Relaxed structures: In2Ga2PAs3

In In2Ga2PAs3, every In atom was replaced by Al or Sb. Each began in the structure of In2Ga2PAs3, and the atoms and the lattice relaxed within its symmetry.

Al2Ga2PAs3 (R3m), relaxed in PBEsol (VASP):
{"group": "R3m", "cell": {"a": 3.973, "c": 38.903}, "sites": [["Al", "3a", 0, 0, 0.2483], ["Al", "3a", 0, 0, 0.5018], ["As", "3a", 0, 0, 0.4386], ["As", "3a", 0, 0, 0.6875], ["As", "3a", 0, 0, 0.9365], ["Ga", "3a", 0, 0, 0.7504], ["Ga", "3a", 0, 0, 0.9996], ["P", "3a", 0, 0, 0.1873]]}

Al2Ga2PAs3 (R3m), relaxed in LDA (CP2K):
{"group": "R3m", "cell": {"a": 3.943, "c": 38.618}, "sites": [["Al", "3a", 0, 0, 0.2484], ["Al", "3a", 0, 0, 0.5017], ["As", "3a", 0, 0, 0.4386], ["As", "3a", 0, 0, 0.6875], ["As", "3a", 0, 0, 0.9364], ["Ga", "3a", 0, 0, 0.7504], ["Ga", "3a", 0, 0, 0.9995], ["P", "3a", 0, 0, 0.1874]]}

Sb2Ga2PAs3 (R3m), unstable to distortion according to a learned potential, relaxed in PBEsol (VASP):
{"group": "R3m", "cell": {"a": 3.942, "c": 46.859}, "sites": [["As", "3a", 0, 0, 0.4271], ["As", "3a", 0, 0, 0.6893], ["As", "3a", 0, 0, 0.9514], ["Ga", "3a", 0, 0, 0.0055], ["Ga", "3a", 0, 0, 0.7428], ["P", "3a", 0, 0, 0.1883], ["Sb", "3a", 0, 0, 0.2533], ["Sb", "3a", 0, 0, 0.4924]]}

Sb2Ga2PAs3 (R3m), unstable to distortion according to a learned potential, relaxed in LDA (CP2K):
{"group": "R3m", "cell": {"a": 3.919, "c": 46.493}, "sites": [["As", "3a", 0, 0, 0.0486], ["As", "3a", 0, 0, 0.3107], ["As", "3a", 0, 0, 0.5729], ["Ga", "3a", 0, 0, 0.2572], ["Ga", "3a", 0, 0, 0.9946], ["P", "3a", 0, 0, 0.8117], ["Sb", "3a", 0, 0, 0.5077], ["Sb", "3a", 0, 0, 0.7467]]}
